Relaxed structures: Ag2Cu5Al5

One point defect at a time was put into Ag2Cu5Al5: Cu-on-Al antisite (site 5 of 5); Ag vacancy (next to 9 Ag and 3 Al). The perfect cell has 48 atoms. Its lattice was held, and the atoms relaxed.

Ag2Cu5Al5 (P3m1), relaxed in PBEsol:
{"group": "P3m1", "cell": {"a": 2.774, "c": 25.334}, "sites": [["Ag", "1a", 0, 0, 0.666], ["Ag", "1b", "1/3", "2/3", 0.7625], ["Al", "1a", 0, 0, 0.0025], ["Al", "1a", 0, 0, 0.1618], ["Al", "1a", 0, 0, 0.4853], ["Al", "1c", "2/3", "1/3", 0.2527], ["Al", "1c", "2/3", "1/3", 0.5765], ["Cu", "1a", 0, 0, 0.3305], ["Cu", "1a", 0, 0, 0.8478], ["Cu", "1b", "1/3", "2/3", 0.0828], ["Cu", "1b", "1/3", "2/3", 0.4078], ["Cu", "1c", "2/3", "1/3", 0.9239]]}

A neutral Cu-on-Al antisite (site 5 of 5) in Ag2Cu5Al5 (P3m1), 48-atom cell, relaxed in r2SCAN:
{"group": "P3m1", "cell": {"a": 5.559, "c": 25.452}, "sites": [["Ag", "1b", "1/3", "2/3", 0.761], ["Ag", "1c", "2/3", "1/3", 0.6647], ["Ag", "3d", 0.1657, 0.3314, 0.663], ["Ag", "3d", 0.3331, 0.1666, 0.7618], ["Al", "1a", 0, 0, 0.2529], ["Al", "1c", "2/3", "1/3", 0.0036], ["Al", "1c", "2/3", "1/3", 0.1629], ["Al", "1c", "2/3", "1/3", 0.4844], ["Al", "3d", 0.1659, 0.3317, 0.4863], ["Al", "3d", 0.1666, 0.3333, 0.0036], ["Al", "3d", 0.1667, 0.3333, 0.1629], ["Al", "3d", 0.5, 0, 0.2528], ["Al", "3d", 0.5008, 0.0016, 0.5757], ["Cu", "1a", 0, 0, 0.5685], ["Cu", "1a", 0, 0, 0.9246], ["Cu", "1b", "1/3", "2/3", 0.0839], ["Cu", "1b", "1/3", "2/3", 0.4087], ["Cu", "1c", "2/3", "1/3", 0.3308], ["Cu", "1c", "2/3", "1/3", 0.8485], ["Cu", "3d", 0.0001, 0.5, 0.9248], ["Cu", "3d", 0.1671, 0.3342, 0.8483], ["Cu", "3d", 0.1672, 0.3345, 0.3306], ["Cu", "3d", 0.3306, 0.1653, 0.4081], ["Cu", "3d", 0.3333, 0.1667, 0.0839]]}

A neutral Cu-on-Al antisite (site 5 of 5) in Ag2Cu5Al5 (P3m1), 48-atom cell, relaxed in PBEsol:
{"group": "P3m1", "cell": {"a": 5.548, "c": 25.334}, "sites": [["Ag", "1b", "1/3", "2/3", 0.7605], ["Ag", "1c", "2/3", "1/3", 0.6658], ["Ag", "3d", 0.1656, 0.3312, 0.6639], ["Ag", "3d", 0.3331, 0.1665, 0.7615], ["Al", "1a", 0, 0, 0.2535], ["Al", "1c", "2/3", "1/3", 0.0024], ["Al", "1c", "2/3", "1/3", 0.1622], ["Al", "1c", "2/3", "1/3", 0.485], ["Al", "3d", 0.1658, 0.3315, 0.4873], ["Al", "3d", 0.1666, 0.3332, 0.0024], ["Al", "3d", 0.1667, 0.3333, 0.1622], ["Al", "3d", 0.5, 0.0001, 0.2534], ["Al", "3d", 0.5009, 0.0017, 0.5776], ["Cu", "1a", 0, 0, 0.57], ["Cu", "1a", 0, 0, 0.9233], ["Cu", "1b", "1/3", "2/3", 0.083], ["Cu", "1b", "1/3", "2/3", 0.4095], ["Cu", "1c", "2/3", "1/3", 0.3317], ["Cu", "1c", "2/3", "1/3", 0.8473], ["Cu", "3d", 0, 0.5, 0.9235], ["Cu", "3d", 0.1673, 0.3346, 0.3314], ["Cu", "3d", 0.1673, 0.3346, 0.8471], ["Cu", "3d", 0.33, 0.165, 0.4088], ["Cu", "3d", 0.3333, 0.1666, 0.0829]]}

A neutral Ag vacancy (next to 9 Ag and 3 Al) in Ag2Cu5Al5 (P3m1), 48-atom cell, relaxed in r2SCAN:
{"group": "P3m1", "cell": {"a": 5.559, "c": 25.452}, "sites": [["Ag", "1a", 0, 0, 0.7615], ["Ag", "3d", 0.0007, 0.5003, 0.7606], ["Ag", "3d", 0.3328, 0.1664, 0.6649], ["Al", "1b", "1/3", "2/3", 0.0032], ["Al", "1b", "1/3", "2/3", 0.1625], ["Al", "1b", "1/3", "2/3", 0.4846], ["Al", "1c", "2/3", "1/3", 0.2525], ["Al", "1c", "2/3", "1/3", 0.5774], ["Al", "3d", 0.1668, 0.3336, 0.2525], ["Al", "3d", 0.1702, 0.3403, 0.5766], ["Al", "3d", 0.3327, 0.1663, 0.4862], ["Al", "3d", 0.3331, 0.1666, 0.0029], ["Al", "3d", 0.3333, 0.1666, 0.1625], ["Cu", "1a", 0, 0, 0.0833], ["Cu", "1a", 0, 0, 0.4084], ["Cu", "1b", "1/3", "2/3", 0.3308], ["Cu", "1b", "1/3", "2/3", 0.8469], ["Cu", "1c", "2/3", "1/3", 0.9239], ["Cu", "3d", 0.168, 0.336, 0.9241], ["Cu", "3d", 0.3317, 0.1658, 0.8478], ["Cu", "3d", 0.3325, 0.1663, 0.3304], ["Cu", "3d", 0.5002, 0.0003, 0.0833], ["Cu", "3d", 0.5014, 0.0028, 0.4081]]}

A neutral Ag vacancy (next to 9 Ag and 3 Al) in Ag2Cu5Al5 (P3m1), 48-atom cell, relaxed in PBEsol:
{"group": "P3m1", "cell": {"a": 5.548, "c": 25.334}, "sites": [["Ag", "1c", "2/3", "1/3", 0.7613], ["Ag", "3d", 0.1663, 0.3325, 0.7603], ["Ag", "3d", 0.5003, 0.0005, 0.6658], ["Al", "1a", 0, 0, 0.002], ["Al", "1a", 0, 0, 0.1617], ["Al", "1a", 0, 0, 0.4853], ["Al", "1b", "1/3", "2/3", 0.2531], ["Al", "1b", "1/3", "2/3", 0.5792], ["Al", "3d", 0.3257, 0.1628, 0.5787], ["Al", "3d", 0.3329, 0.1665, 0.253], ["Al", "3d", 0.5, 0.0001, 0.1617], ["Al", "3d", 0.5001, 0.0002, 0.0017], ["Al", "3d", 0.5004, 0.0008, 0.4871], ["Cu", "1a", 0, 0, 0.3317], ["Cu", "1a", 0, 0, 0.8458], ["Cu", "1b", "1/3", "2/3", 0.9227], ["Cu", "1c", "2/3", "1/3", 0.0823], ["Cu", "1c", "2/3", "1/3", 0.409], ["Cu", "3d", 0.1668, 0.3337, 0.0823], ["Cu", "3d", 0.1683, 0.3367, 0.4087], ["Cu", "3d", 0.3309, 0.1655, 0.9228], ["Cu", "3d", 0.5005, 0.001, 0.3311], ["Cu", "3d", 0.5007, 0.0013, 0.8467]]}
